Relaxed structures: CdHg4S5

The amount of As in CdHg4S5 was varied, by putting it in place of one S atom (next to 2 Cd and 2 Hg) in cells of 20 and 10 atoms. In each cell the atoms and the lattice relaxed.

CdHg4S5 (Imm2), relaxed in WC (SIESTA):
{"group": "Imm2", "cell": {"a": 4.176, "b": 20.828, "c": 5.884}, "sites": [["Cd", "2b", 0, 0.5, 0.0031], ["Hg", "4d", 0, 0.0987, 0.001], ["Hg", "4d", 0, 0.3009, 0.9962], ["S", "2a", 0, 0, 0.2584], ["S", "4d", 0, 0.2002, 0.2468], ["S", "4d", 0, 0.4005, 0.2503]]}

As substituting for S (next to 2 Cd and 2 Hg) in CdHg4S5 (Imm2), 10% As, relaxed in r2SCAN (VASP):
20
Lattice="4.2135 0 -5.8614 4.2247 0 5.8695 -2.1123 -10.5887 -2.9348" pbc="T T T"
S 0.05 -8.466 -4.403
S 4.16 -8.453 -4.398
S 4.229 -4.212 -4.444
S 4.218 0 -4.434
Hg 2.102 -4.156 -3.016
Cd 2.212 0 -2.879
Cd 6.221 0 -2.871
Hg 2.096 -8.51 -2.748
S 6.341 -6.377 -1.509
S 2.101 -6.26 -1.505
S 2.162 -2.123 -1.468
S 6.273 -2.136 -1.463
Hg 4.215 -6.433 -0.081
Hg 0 -2.099 -0.099
Hg 0.006 -6.357 -0.009
Hg 4.208 -2.079 0.187
S 4.213 -4.328 1.429
As 4.225 0 1.615
Hg 2.112 -8.489 2.836
Hg 2.118 -4.232 2.926

As substituting for S (next to 2 Cd and 2 Hg) in CdHg4S5 (Imm2), 10% As, relaxed in PBEsol (VASP):
20
Lattice="4.1864 0 -5.8178 4.1875 0 5.8186 -2.0937 -10.4994 -2.9093" pbc="T T T"
S 0.043 -8.403 -4.366
S 4.14 -8.38 -4.368
S 4.196 -4.181 -4.407
S 4.187 0 -4.396
Hg 2.093 -4.129 -2.971
Cd 2.186 0 -2.868
Cd 6.183 0 -2.853
Hg 2.09 -8.419 -2.764
S 6.29 -6.319 -1.497
S 2.09 -6.215 -1.489
S 2.137 -2.097 -1.456
S 6.234 -2.119 -1.458
Hg 4.187 -6.37 -0.061
Hg -0.001 -2.084 -0.075
Hg 0.005 -6.302 -0.013
Hg 4.184 -2.08 0.145
S 4.184 -4.284 1.42
As 4.182 0 1.571
Hg 2.092 -8.415 2.834
Hg 2.099 -4.198 2.896

As substituting for S (next to 2 Cd and 2 Hg) in CdHg4S5 (Imm2), 10% As, relaxed in WC (SIESTA):
20
Lattice="4.2056 0 -5.8029 4.2077 0 5.8044 -2.1039 -10.5562 -2.9022" pbc="T T T"
S 4.222 -4.205 -4.421
S 4.206 0 -4.374
S 0.054 -8.449 -4.341
S 4.147 -8.424 -4.343
Hg 2.108 -4.102 -3.009
Cd 2.202 0 -2.836
Cd 6.205 0 -2.822
Hg 2.1 -8.435 -2.719
S 6.326 -6.351 -1.519
S 2.096 -6.208 -1.494
S 2.158 -2.108 -1.439
S 6.251 -2.132 -1.441
Hg 4.212 -6.454 -0.107
Hg -0.003 -2.077 -0.083
Hg 0 -6.358 -0.029
Hg 4.204 -2.121 0.183
S 4.2 -4.348 1.408
As 4.203 0 1.589
Hg 2.101 -8.479 2.82
Hg 2.104 -4.198 2.873

As substituting for S (next to 2 Cd and 2 Hg) in CdHg4S5 (Imm2), 20% As, relaxed in r2SCAN (VASP):
10
Lattice="-4.1001 0 0 0 0 -6.0956 2.05 -10.5568 -3.0478" pbc="T T T"
S -2.05 -6.294 -7.709
Hg 0 -6.34 -6.176
Hg 0 -2.039 -6.039
S 0 -4.263 -4.661
S 0 -8.366 -4.593
As 0 0 -4.522
Hg -2.05 -4.217 -3.128
Hg -2.05 -8.518 -2.991
Cd -2.05 0 -2.831
S -2.05 -2.191 -1.545

As substituting for S (next to 2 Cd and 2 Hg) in CdHg4S5 (Imm2), 20% As, relaxed in PBEsol (VASP):
10
Lattice="-4.086 0 0 0 0 -6.0183 2.043 -10.4733 -3.0091" pbc="T T T"
S -2.043 -6.243 -7.602
Hg 0 -6.295 -6.091
Hg 0 -2.044 -5.972
S 0 -4.231 -4.593
S 0 -8.305 -4.529
As 0 0 -4.468
Hg -2.043 -4.178 -3.082
Hg -2.043 -8.429 -2.963
Cd -2.043 0 -2.812
S -2.043 -2.168 -1.52

As substituting for S (next to 2 Cd and 2 Hg) in CdHg4S5 (Imm2), 20% As, relaxed in WC (SIESTA):
10
Lattice="-4.0534 0 0 0 0 -6.091 2.0267 -10.5187 -3.0455" pbc="T T T"
S -2.027 -6.26 -7.719
Hg 0 -6.34 -6.181
Hg 0 -2.06 -6.034
S 0 -4.259 -4.673
S 0 -8.33 -4.583
As 0 0 -4.513
Hg -2.027 -4.179 -3.135
Hg -2.027 -8.459 -2.988
Cd -2.027 0 -2.796
S -2.027 -2.189 -1.538
